Relaxed structures: In7P4As3

In In7P4As3, every In atom was replaced by Al or Ga. Each began in the structure of In7P4As3, and the atoms and the lattice relaxed within its symmetry.

Ga7P4As3 (Cm), held on the lattice of In7P4As3, relaxed in PBEsol (VASP):
{"group": "Cm", "cell": {"a": 18.378, "b": 4.224, "c": 10.331, "beta": 111.94}, "sites": [["As", "2a", 0.2133, 0.5, 0.3941], ["As", "2a", 0.2851, 0, 0.106], ["As", "2a", 0.3576, 0.5, 0.8192], ["Ga", "2a", 0.0031, 0, 0.0053], ["Ga", "2a", 0.0709, 0.5, 0.7153], ["Ga", "2a", 0.14, 0, 0.433], ["Ga", "2a", 0.2102, 0.5, 0.1383], ["Ga", "2a", 0.2819, 0, 0.8506], ["Ga", "2a", 0.3613, 0.5, 0.5683], ["Ga", "2a", 0.4325, 0, 0.2893], ["P", "2a", 0.0015, 0, 0.2525], ["P", "2a", 0.0708, 0.5, 0.9642], ["P", "2a", 0.1405, 0, 0.6794], ["P", "2a", 0.4314, 0, 0.5346]]}
